Relaxed structures: Al5P3AsSb

In Al5P3AsSb, every As atom was replaced by N or Bi. Each began in the structure of Al5P3AsSb, and the atoms and the lattice relaxed within its symmetry.

Al5P3AsSb (R3m), relaxed in BLYP (VASP):
{"group": "R3m", "cell": {"a": 4.073, "c": 50.041}, "sites": [["Al", "3a", 0, 0, 0.2007], ["Al", "3a", 0, 0, 0.4035], ["Al", "3a", 0, 0, 0.5974], ["Al", "3a", 0, 0, 0.8041], ["Al", "3a", 0, 0, 0.9939], ["As", "3a", 0, 0, 0.7539], ["P", "3a", 0, 0, 0.1524], ["P", "3a", 0, 0, 0.5491], ["P", "3a", 0, 0, 0.9457], ["Sb", "3a", 0, 0, 0.3494]]}

Al5P3AsSb (R3m), relaxed in HISS (our DFT code):
{"group": "R3m", "cell": {"a": 3.979, "c": 48.923}, "sites": [["Al", "3a", 0, 0, 0.2006], ["Al", "3a", 0, 0, 0.4036], ["Al", "3a", 0, 0, 0.5974], ["Al", "3a", 0, 0, 0.8039], ["Al", "3a", 0, 0, 0.994], ["As", "3a", 0, 0, 0.7538], ["P", "3a", 0, 0, 0.1522], ["P", "3a", 0, 0, 0.549], ["P", "3a", 0, 0, 0.9457], ["Sb", "3a", 0, 0, 0.3497]]}

Al5P3NSb (R3m), unstable to distortion according to a learned potential, relaxed in PBEsol (our DFT code):
{"group": "R3m", "cell": {"a": 3.788, "c": 47.677}, "sites": [["Al", "3a", 0, 0, 0.0036], ["Al", "3a", 0, 0, 0.2051], ["Al", "3a", 0, 0, 0.4037], ["Al", "3a", 0, 0, 0.5866], ["Al", "3a", 0, 0, 0.8041], ["N", "3a", 0, 0, 0.2448], ["P", "3a", 0, 0, 0.0527], ["P", "3a", 0, 0, 0.4531], ["P", "3a", 0, 0, 0.8535], ["Sb", "3a", 0, 0, 0.6428]]}

Al5P3NSb (R3m), unstable to distortion according to a learned potential, relaxed in BLYP (VASP):
{"group": "R3m", "cell": {"a": 3.886, "c": 48.336}, "sites": [["Al", "3a", 0, 0, 0.1963], ["Al", "3a", 0, 0, 0.4128], ["Al", "3a", 0, 0, 0.5964], ["Al", "3a", 0, 0, 0.7955], ["Al", "3a", 0, 0, 0.9963], ["N", "3a", 0, 0, 0.756], ["P", "3a", 0, 0, 0.1468], ["P", "3a", 0, 0, 0.5469], ["P", "3a", 0, 0, 0.947], ["Sb", "3a", 0, 0, 0.3561]]}

Al5P3NSb (R3m), unstable to distortion according to a learned potential, relaxed in HSE06 (our DFT code):
{"group": "R3m", "cell": {"a": 3.802, "c": 47.581}, "sites": [["Al", "3a", 0, 0, 0.1961], ["Al", "3a", 0, 0, 0.4129], ["Al", "3a", 0, 0, 0.5965], ["Al", "3a", 0, 0, 0.7949], ["Al", "3a", 0, 0, 0.9967], ["N", "3a", 0, 0, 0.7553], ["P", "3a", 0, 0, 0.1465], ["P", "3a", 0, 0, 0.547], ["P", "3a", 0, 0, 0.9473], ["Sb", "3a", 0, 0, 0.3568]]}

Al5P3BiSb (R3m), relaxed in PBEsol (our DFT code):
{"group": "R3m", "cell": {"a": 4.064, "c": 50.371}, "sites": [["Al", "3a", 0, 0, 0.0089], ["Al", "3a", 0, 0, 0.1906], ["Al", "3a", 0, 0, 0.4028], ["Al", "3a", 0, 0, 0.6021], ["Al", "3a", 0, 0, 0.7967], ["Bi", "3a", 0, 0, 0.2449], ["P", "3a", 0, 0, 0.0558], ["P", "3a", 0, 0, 0.4499], ["P", "3a", 0, 0, 0.844], ["Sb", "3a", 0, 0, 0.6543]]}

Al5P3BiSb (R3m), relaxed in BLYP (VASP):
{"group": "R3m", "cell": {"a": 4.173, "c": 51.435}, "sites": [["Al", "3a", 0, 0, 0.0083], ["Al", "3a", 0, 0, 0.1914], ["Al", "3a", 0, 0, 0.4027], ["Al", "3a", 0, 0, 0.6017], ["Al", "3a", 0, 0, 0.7971], ["Bi", "3a", 0, 0, 0.2458], ["P", "3a", 0, 0, 0.0551], ["P", "3a", 0, 0, 0.4496], ["P", "3a", 0, 0, 0.8441], ["Sb", "3a", 0, 0, 0.6543]]}

Al5P3BiSb (R3m), relaxed in r2SCAN+rVV10 (VASP):
{"group": "R3m", "cell": {"a": 4.07, "c": 50.376}, "sites": [["Al", "3a", 0, 0, 0.0086], ["Al", "3a", 0, 0, 0.191], ["Al", "3a", 0, 0, 0.4027], ["Al", "3a", 0, 0, 0.6019], ["Al", "3a", 0, 0, 0.7969], ["Bi", "3a", 0, 0, 0.2451], ["P", "3a", 0, 0, 0.0556], ["P", "3a", 0, 0, 0.4498], ["P", "3a", 0, 0, 0.8441], ["Sb", "3a", 0, 0, 0.6542]]}

Al5P3BiSb (R3m), relaxed in HISS (our DFT code):
{"group": "R3m", "cell": {"a": 4.065, "c": 50.152}, "sites": [["Al", "3a", 0, 0, 0.0081], ["Al", "3a", 0, 0, 0.1917], ["Al", "3a", 0, 0, 0.4026], ["Al", "3a", 0, 0, 0.6015], ["Al", "3a", 0, 0, 0.7972], ["Bi", "3a", 0, 0, 0.2456], ["P", "3a", 0, 0, 0.0552], ["P", "3a", 0, 0, 0.4498], ["P", "3a", 0, 0, 0.8444], ["Sb", "3a", 0, 0, 0.654]]}

Al5P3BiSb (R3m), relaxed in HSE06 (our DFT code):
{"group": "R3m", "cell": {"a": 4.08, "c": 50.343}, "sites": [["Al", "3a", 0, 0, 0.0082], ["Al", "3a", 0, 0, 0.1916], ["Al", "3a", 0, 0, 0.4026], ["Al", "3a", 0, 0, 0.6015], ["Al", "3a", 0, 0, 0.7971], ["Bi", "3a", 0, 0, 0.2455], ["P", "3a", 0, 0, 0.0553], ["P", "3a", 0, 0, 0.4498], ["P", "3a", 0, 0, 0.8444], ["Sb", "3a", 0, 0, 0.654]]}
